Relaxed structures: ScInGaN3

In ScInGaN3, every Ga atom was replaced by Al or Y. Each began in the structure of ScInGaN3, and the atoms and the lattice relaxed within its symmetry.

ScInGaN3 (P3m1), relaxed in rSCAN (VASP):
{"group": "P3m1", "cell": {"a": 3.172, "c": 7.667}, "sites": [["Ga", "1c", "2/3", "1/3", 0.6616], ["In", "1a", 0, 0, 0.9973], ["N", "1a", 0, 0, 0.5081], ["N", "1b", "1/3", "2/3", 0.8138], ["N", "1c", "2/3", "1/3", 0.1767], ["Sc", "1b", "1/3", "2/3", 0.3425]]}

ScInAlN3 (P3m1), relaxed in rSCAN (VASP):
{"group": "P3m1", "cell": {"a": 3.124, "c": 7.633}, "sites": [["Al", "1c", "2/3", "1/3", 0.6631], ["In", "1a", 0, 0, 0.9949], ["N", "1a", 0, 0, 0.5153], ["N", "1b", "1/3", "2/3", 0.8063], ["N", "1c", "2/3", "1/3", 0.1761], ["Sc", "1b", "1/3", "2/3", 0.3443]]}

ScInYN3 (P3m1), relaxed in rSCAN (VASP):
{"group": "P3m1", "cell": {"a": 3.335, "c": 8.008}, "sites": [["In", "1a", 0, 0, 0.0045], ["N", "1a", 0, 0, 0.4891], ["N", "1b", "1/3", "2/3", 0.8398], ["N", "1c", "2/3", "1/3", 0.1757], ["Sc", "1b", "1/3", "2/3", 0.3256], ["Y", "1c", "2/3", "1/3", 0.6653]]}

ScInAlN3 (P3m1), held on the lattice of ScInGaN3, relaxed in PBEsol (Quantum ESPRESSO):
{"group": "P3m1", "cell": {"a": 3.163, "c": 7.628}, "sites": [["Al", "1c", "2/3", "1/3", 0.6627], ["In", "1a", 0, 0, 0.9962], ["N", "1a", 0, 0, 0.5128], ["N", "1b", "1/3", "2/3", 0.807], ["N", "1c", "2/3", "1/3", 0.1774], ["Sc", "1b", "1/3", "2/3", 0.3439]]}

ScInAlN3 (P3m1), held on the lattice of ScInGaN3, relaxed in rSCAN (VASP):
{"group": "P3m1", "cell": {"a": 3.172, "c": 7.666}, "sites": [["Al", "1c", "2/3", "1/3", 0.6634], ["In", "1a", 0, 0, 0.9953], ["N", "1a", 0, 0, 0.5145], ["N", "1b", "1/3", "2/3", 0.8066], ["N", "1c", "2/3", "1/3", 0.176], ["Sc", "1b", "1/3", "2/3", 0.3442]]}

ScInAlN3 (P3m1), held on the lattice of ScInGaN3, relaxed in PBE (CP2K):
{"group": "P3m1", "cell": {"a": 3.21, "c": 7.747}, "sites": [["Al", "1c", "2/3", "1/3", 0.6623], ["In", "1a", 0, 0, 0.9965], ["N", "1a", 0, 0, 0.5127], ["N", "1b", "1/3", "2/3", 0.8047], ["N", "1c", "2/3", "1/3", 0.1792], ["Sc", "1b", "1/3", "2/3", 0.3446]]}
